Relaxed structures: SiC

The crystal structure of SiC was changed from zinc blende to P63mc (form 1), WC type, rocksalt or P63mc (form 2). The composition was held, and the atoms and the lattice relaxed within each structure's symmetry.

SiC (P-6m2), unstable to distortion according to a learned potential, relaxed in PBE (VASP):
{"group": "P-6m2", "cell": {"a": 2.867, "c": 2.567}, "sites": [["C", "1d", "1/3", "2/3", 0.5], ["Si", "1a", 0, 0, 0]]}
